Relaxed structures: Ge2Y2Te5

One point defect at a time was put into Ge2Y2Te5: Te vacancy (next to 3 Ge and 3 Y); Te vacancy (next to 3 Y); Y interstitial. The perfect cell has 36 atoms. Its lattice was held, and the atoms relaxed.

Ge2Y2Te5 (P-3m1), relaxed in rev-vdW-DF2 (VASP):
{"group": "P-3m1", "cell": {"a": 4.297, "c": 17.393}, "sites": [["Ge", "2d", "1/3", "2/3", 0.0969], ["Te", "1a", 0, 0, 0], ["Te", "2d", "1/3", "2/3", 0.4069], ["Te", "2d", "1/3", "2/3", 0.8037], ["Y", "2c", 0, 0, 0.3135]]}

A neutral Te vacancy (next to 3 Ge and 3 Y) in Ge2Y2Te5 (P-3m1), 36-atom cell, relaxed in rev-vdW-DF2 (VASP):
{"group": "P3m1", "cell": {"a": 8.594, "c": 17.393}, "sites": [["Ge", "1b", "1/3", "2/3", 0.0957], ["Ge", "1c", "2/3", "1/3", 0.8962], ["Ge", "3d", 0.2063, 0.4126, 0.8977], ["Ge", "3d", 0.3041, 0.152, 0.0953], ["Te", "1a", 0, 0, 0.9972], ["Te", "1b", "1/3", "2/3", 0.403], ["Te", "1c", "2/3", "1/3", 0.1993], ["Te", "1c", "2/3", "1/3", 0.5877], ["Te", "3d", 0.0039, 0.5019, 0.9995], ["Te", "3d", 0.1667, 0.3334, 0.1956], ["Te", "3d", 0.1694, 0.3387, 0.6002], ["Te", "3d", 0.3304, 0.1652, 0.4088], ["Te", "3d", 0.3366, 0.1683, 0.8044], ["Y", "1a", 0, 0, 0.314], ["Y", "1a", 0, 0, 0.692], ["Y", "3d", 0.5039, 0.0079, 0.3134], ["Y", "3d", 0.5082, 0.0164, 0.6889]]}

A neutral Te vacancy (next to 3 Y) in Ge2Y2Te5 (P-3m1), 36-atom cell, spin-polarized, relaxed in rev-vdW-DF2 (VASP):
{"group": "P3m1", "cell": {"a": 8.594, "c": 17.393}, "sites": [["Ge", "1a", 0, 0, 0.9041], ["Ge", "1c", "2/3", "1/3", 0.0962], ["Ge", "3d", 0.0022, 0.5011, 0.9054], ["Ge", "3d", 0.1665, 0.3331, 0.0971], ["Te", "1a", 0, 0, 0.1952], ["Te", "1b", "1/3", "2/3", 0.9988], ["Te", "1c", "2/3", "1/3", 0.406], ["Te", "1c", "2/3", "1/3", 0.7981], ["Te", "3d", 0.0008, 0.5004, 0.1956], ["Te", "3d", 0.1651, 0.3302, 0.8024], ["Te", "3d", 0.1663, 0.3326, 0.4068], ["Te", "3d", 0.3344, 0.1672, 0.9991], ["Te", "3d", 0.5004, 0.0008, 0.594], ["Y", "1b", "1/3", "2/3", 0.3134], ["Y", "1b", "1/3", "2/3", 0.6889], ["Y", "3d", 0.3322, 0.1661, 0.6891], ["Y", "3d", 0.3332, 0.1666, 0.3126]]}

A neutral Y interstitial in Ge2Y2Te5 (P-3m1), 36-atom cell, spin-polarized, relaxed in rev-vdW-DF2 (VASP):
{"group": "P-3m1", "cell": {"a": 8.594, "c": 17.393}, "sites": [["Ge", "2d", "1/3", "2/3", 0.0912], ["Ge", "6i", 0.1672, 0.3345, 0.9045], ["Te", "1a", 0, 0, 0], ["Te", "2d", "1/3", "2/3", 0.4073], ["Te", "2d", "1/3", "2/3", 0.8033], ["Te", "3e", 0, 0.5, 0], ["Te", "6i", 0.1685, 0.337, 0.598], ["Te", "6i", 0.1688, 0.3376, 0.1922], ["Y", "1b", 0, 0, 0.5], ["Y", "2c", 0, 0, 0.2996], ["Y", "6i", 0.0091, 0.5045, 0.3069]]}
